Relaxed structures: InGa2N3

Biaxial strain was applied to InGa2N3 in the (001) plane. Positive strain is tensile. Indices refer to the conventional cell of the ordered crystal (Cm). On the hexagonal axes of the simpler crystal in which Ga and In aren't told apart, (001) is of the type {10-11}. The atoms and the rest of the lattice relaxed, so that the only stress is the imposed one.

InGa2N3 (Cm), relaxed in PBEsol (Quantum ESPRESSO):
{"group": "Cm", "cell": {"a": 12.184, "b": 3.29, "c": 7.862, "beta": 105.37}, "sites": [["Ga", "2a", 0.0526, 0, 0.6185], ["Ga", "2a", 0.2244, 0.5, 0.9419], ["Ga", "2a", 0.3892, 0, 0.2749], ["Ga", "2a", 0.4467, 0, 0.8892], ["In", "2a", 0.1076, 0, 0.2171], ["In", "2a", 0.2792, 0.5, 0.5593], ["N", "2a", 0.097, 0.5, 0.048], ["N", "2a", 0.1445, 0.5, 0.6869], ["N", "2a", 0.2702, 0, 0.3919], ["N", "2a", 0.3217, 0, 0.0121], ["N", "2a", 0.4377, 0.5, 0.7516], ["N", "2a", 0.4791, 0.5, 0.3584]]}

InGa2N3 (Cm), -1% biaxial strain in the (001) plane, relaxed in PBEsol (Quantum ESPRESSO):
{"group": "Cm", "cell": {"a": 12.062, "b": 3.257, "c": 7.925, "beta": 105.24}, "sites": [["Ga", "2a", 0.0526, 0, 0.6185], ["Ga", "2a", 0.2247, 0.5, 0.9418], ["Ga", "2a", 0.3893, 0, 0.2749], ["Ga", "2a", 0.4464, 0, 0.8887], ["In", "2a", 0.1072, 0, 0.2162], ["In", "2a", 0.2788, 0.5, 0.5586], ["N", "2a", 0.0967, 0.5, 0.047], ["N", "2a", 0.1451, 0.5, 0.6887], ["N", "2a", 0.2696, 0, 0.3911], ["N", "2a", 0.3226, 0, 0.0138], ["N", "2a", 0.4369, 0.5, 0.7507], ["N", "2a", 0.48, 0.5, 0.3601]]}

InGa2N3 (Cm), -2% biaxial strain in the (001) plane, relaxed in PBEsol (Quantum ESPRESSO):
{"group": "Cm", "cell": {"a": 11.94, "b": 3.224, "c": 7.988, "beta": 105.11}, "sites": [["Ga", "2a", 0.0524, 0, 0.6185], ["Ga", "2a", 0.225, 0.5, 0.9416], ["Ga", "2a", 0.3894, 0, 0.2748], ["Ga", "2a", 0.4461, 0, 0.8882], ["In", "2a", 0.1068, 0, 0.2152], ["In", "2a", 0.2782, 0.5, 0.5577], ["N", "2a", 0.0965, 0.5, 0.046], ["N", "2a", 0.1458, 0.5, 0.6905], ["N", "2a", 0.2691, 0, 0.3902], ["N", "2a", 0.3235, 0, 0.0156], ["N", "2a", 0.4362, 0.5, 0.7499], ["N", "2a", 0.481, 0.5, 0.3618]]}

InGa2N3 (Cm), -3% biaxial strain in the (001) plane, relaxed in PBEsol (Quantum ESPRESSO):
{"group": "Cm", "cell": {"a": 11.818, "b": 3.191, "c": 8.05, "beta": 105.01}, "sites": [["Ga", "2a", 0.0522, 0, 0.6184], ["Ga", "2a", 0.2253, 0.5, 0.9415], ["Ga", "2a", 0.3895, 0, 0.2748], ["Ga", "2a", 0.4457, 0, 0.8877], ["In", "2a", 0.1064, 0, 0.2142], ["In", "2a", 0.2776, 0.5, 0.5569], ["N", "2a", 0.0962, 0.5, 0.045], ["N", "2a", 0.1466, 0.5, 0.6923], ["N", "2a", 0.2685, 0, 0.3893], ["N", "2a", 0.3245, 0, 0.0174], ["N", "2a", 0.4354, 0.5, 0.749], ["N", "2a", 0.482, 0.5, 0.3634]]}

InGa2N3 (Cm), -3% biaxial strain in the (001) plane, other dimensions held, relaxed in PBEsol (Quantum ESPRESSO):
{"group": "Cm", "cell": {"a": 11.818, "b": 3.191, "c": 7.846, "beta": 104.93}, "sites": [["Ga", "2a", 0.0525, 0, 0.6183], ["Ga", "2a", 0.2255, 0.5, 0.9417], ["Ga", "2a", 0.3896, 0, 0.2741], ["Ga", "2a", 0.4461, 0, 0.8882], ["In", "2a", 0.1066, 0, 0.2157], ["In", "2a", 0.2783, 0.5, 0.5581], ["N", "2a", 0.0966, 0.5, 0.0457], ["N", "2a", 0.1455, 0.5, 0.6905], ["N", "2a", 0.269, 0, 0.3897], ["N", "2a", 0.3235, 0, 0.0154], ["N", "2a", 0.4362, 0.5, 0.7502], ["N", "2a", 0.4805, 0.5, 0.3623]]}
